Relaxed structures: ScAl2N3

One point defect at a time was put into ScAl2N3: Al vacancy; Sc-on-Al antisite; H interstitial. The perfect cell has 30 atoms. Its lattice was held, and the atoms relaxed.

A neutral Al vacancy in ScAl2N3 (Immm), 30-atom cell, spin-polarized, relaxed in r2SCAN (VASP):
29
Lattice="4.4325 -4.4391 -2.1501 4.4325 4.4391 -2.1501 5.91 0 4.3003" pbc="T T T"
N 4.592 -4.322 -2.16
Al 5.965 -2.936 -2.169
N 4.435 -1.568 -2.15
Sc 5.982 -0.083 -2.205
Sc 8.862 -0.038 -2.212
N 7.376 1.585 -2.216
Al 5.899 2.968 -2.177
Sc 11.823 -0.038 -2.088
N 4.503 1.575 -2.142
N 7.407 -1.633 -1.977
N 8.846 2.807 -0.173
N 5.91 -2.846 0
Al 4.426 -1.498 -0.039
Al 7.394 -1.498 0.039
Al 10.353 -1.471 0.027
N 2.991 0.008 -0.004
N 5.91 0.025 0
N 8.829 0.008 0.004
N 11.66 0.117 0.01
Al 4.438 1.479 -0.027
Al 7.382 1.479 0.027
Al 10.288 1.503 0.019
N 5.91 2.832 0
N 8.877 -2.854 0.066
N 7.317 1.575 2.142
Al 8.865 -2.974 2.15
N 7.385 -1.568 2.15
Sc 5.838 -0.083 2.205
Sc 8.865 0.059 2.15

A neutral Al vacancy in ScAl2N3 (Immm), 30-atom cell, spin-polarized, relaxed in PBEsol (Quantum ESPRESSO) (doubtful):
29
Lattice="4.4325 -4.4274 -2.1438 4.4325 4.4274 -2.1438 5.91 0 4.2876" pbc="T T T"
Al 5.969 -2.925 -2.205
Sc 5.972 -0.068 -2.195
Sc 8.858 -0.035 -2.194
N 7.381 1.57 -2.202
Al 5.882 2.95 -2.168
N 4.574 -4.316 -2.147
Sc 11.827 -0.035 -2.093
N 4.507 1.537 -2.129
N 7.406 -1.609 -1.959
N 8.846 2.818 -0.184
Al 4.433 1.479 -0.052
N 5.91 -2.852 0
Al 4.427 -1.488 -0.042
Al 7.393 -1.488 0.042
Al 10.37 -1.477 0.024
N 2.978 0.011 -0.009
N 5.91 0.018 0
N 8.842 0.011 0.009
N 11.678 0.111 0.003
N 5.91 2.838 0
N 8.871 -2.857 0.058
Al 7.387 1.479 0.052
Al 10.283 1.503 0.061
Al 8.865 -2.979 2.144
N 7.386 -1.563 2.149
N 10.344 -1.563 2.138
Sc 8.865 0.091 2.144
N 7.313 1.537 2.129
Sc 5.848 -0.068 2.195

A neutral Sc-on-Al antisite in ScAl2N3 (Immm), 30-atom cell, relaxed in r2SCAN (VASP):
30
Lattice="4.4325 -4.4391 -2.1501 4.4325 4.4391 -2.1501 5.91 0 4.3003" pbc="T T T"
N 7.392 1.597 -2.164
N 4.511 -4.382 -2.144
Al 5.9 -2.955 -2.138
N 7.394 -1.601 -2.081
Sc 5.911 -0.007 -2.133
Sc 8.878 0.018 -2.13
N 4.487 1.541 -2.132
Al 5.93 2.94 -2.15
N 8.858 2.838 -0.07
Sc 7.374 -4.421 -0.02
N 5.91 -2.835 0
N 8.86 -2.842 0.014
Al 4.432 -1.494 0.011
Al 7.387 -1.494 -0.011
Al 10.323 -1.499 0
N 2.967 0 -0.002
N 5.91 0.001 0
N 8.853 0 0.002
N 11.742 0.057 -0.006
Al 4.442 1.484 0.003
Al 7.378 1.484 -0.003
Al 10.352 1.485 -0.012
N 5.91 2.836 0
N 10.343 -1.597 2.142
Sc 5.909 -0.007 2.133
N 7.333 1.541 2.132
Al 8.865 -2.924 2.15
N 7.387 -1.597 2.158
Sc 8.865 -0.02 2.15
Sc 8.865 2.977 2.15

A neutral Sc-on-Al antisite in ScAl2N3 (Immm), 30-atom cell, relaxed in PBEsol (Quantum ESPRESSO):
30
Lattice="4.4325 -4.4274 -2.1438 4.4325 4.4274 -2.1438 5.91 0 4.2876" pbc="T T T"
N 7.391 1.583 -2.154
N 4.501 -4.377 -2.139
Al 5.904 -2.95 -2.14
N 7.395 -1.581 -2.084
Sc 5.913 -0.008 -2.126
Sc 8.878 0.02 -2.124
N 4.479 1.527 -2.13
Al 5.924 2.937 -2.142
N 8.857 2.846 -0.06
Sc 7.374 -4.407 -0.02
N 5.91 -2.837 0
N 8.862 -2.844 0.01
Al 4.432 -1.485 0.007
Al 7.388 -1.485 -0.007
Al 10.328 -1.491 -0.002
N 2.965 0.002 -0.002
N 5.91 0.001 0
N 8.855 0.002 0.002
N 11.751 0.05 -0.005
Al 4.44 1.479 0.001
Al 7.38 1.479 -0.001
Al 10.349 1.477 -0.004
N 5.91 2.841 0
Al 8.865 -2.928 2.144
N 10.344 -1.584 2.137
Sc 5.907 -0.008 2.126
Sc 8.865 -0.023 2.144
N 7.341 1.527 2.13
Sc 8.865 2.97 2.144
N 7.386 -1.584 2.151

A neutral H interstitial in ScAl2N3 (Immm), 30-atom cell, relaxed in r2SCAN (VASP):
31
Lattice="4.4325 -4.4391 -2.1501 4.4325 4.4391 -2.1501 5.91 0 4.3003" pbc="T T T"
N 8.857 -0.004 -4.26
Al 5.896 2.946 -2.173
N 7.391 -1.623 -2.096
Sc 5.911 0.009 -2.082
Sc 8.807 0.03 -2.135
N 4.421 1.603 -2.11
N 7.384 1.605 -2.12
Al 5.929 -2.966 -2.044
N 4.433 -1.626 -2.049
H 10.346 -1.068 -1.476
N 5.913 2.737 -0.134
Sc 7.459 -4.399 0.029
N 5.918 -2.847 0.042
Al 7.398 -1.498 0.038
N 2.959 0.002 0.045
N 5.918 -0.011 0.046
N 8.891 -0.042 0.045
N 11.784 -0.049 0.046
Al 4.401 1.459 0.005
Al 10.34 1.465 0.033
N 8.861 2.805 0.032
N 8.885 -2.819 0.061
Al 4.441 -1.504 0.055
Al 7.417 1.455 0.055
Al 10.348 -1.542 0.348
Al 8.852 -2.966 2.23
N 7.389 -1.633 2.207
Sc 5.917 -0.016 2.187
Sc 8.845 0.016 2.209
N 7.369 1.617 2.181
Al 8.854 2.935 2.187

A neutral H interstitial in ScAl2N3 (Immm), 30-atom cell, relaxed in PBEsol (Quantum ESPRESSO):
31
Lattice="4.4325 -4.4274 -2.1438 4.4325 4.4274 -2.1438 5.91 0 4.2876" pbc="T T T"
N 8.856 -0.005 -4.249
Al 5.897 2.942 -2.163
N 7.39 -1.607 -2.091
Sc 5.907 0.007 -2.076
Sc 8.8 0.034 -2.132
N 4.423 1.587 -2.104
N 7.381 1.589 -2.109
Al 5.928 -2.965 -2.045
N 4.432 -1.614 -2.038
H 10.343 -1.008 -1.461
N 5.913 2.746 -0.122
Sc 7.463 -4.386 0.024
N 5.918 -2.853 0.044
Al 7.397 -1.491 0.037
N 11.783 -0.054 0.041
N 2.959 -0.002 0.043
N 5.918 -0.009 0.046
N 8.895 -0.048 0.041
Al 4.406 1.455 0.012
Al 10.34 1.454 0.029
N 8.861 2.807 0.033
N 8.886 -2.828 0.057
Al 4.44 -1.497 0.054
Al 7.413 1.45 0.057
Al 10.349 -1.542 0.339
Al 8.85 -2.965 2.218
N 7.391 -1.62 2.195
Sc 5.92 -0.023 2.181
Sc 8.849 0.013 2.201
N 7.372 1.595 2.18
Al 8.855 2.929 2.181
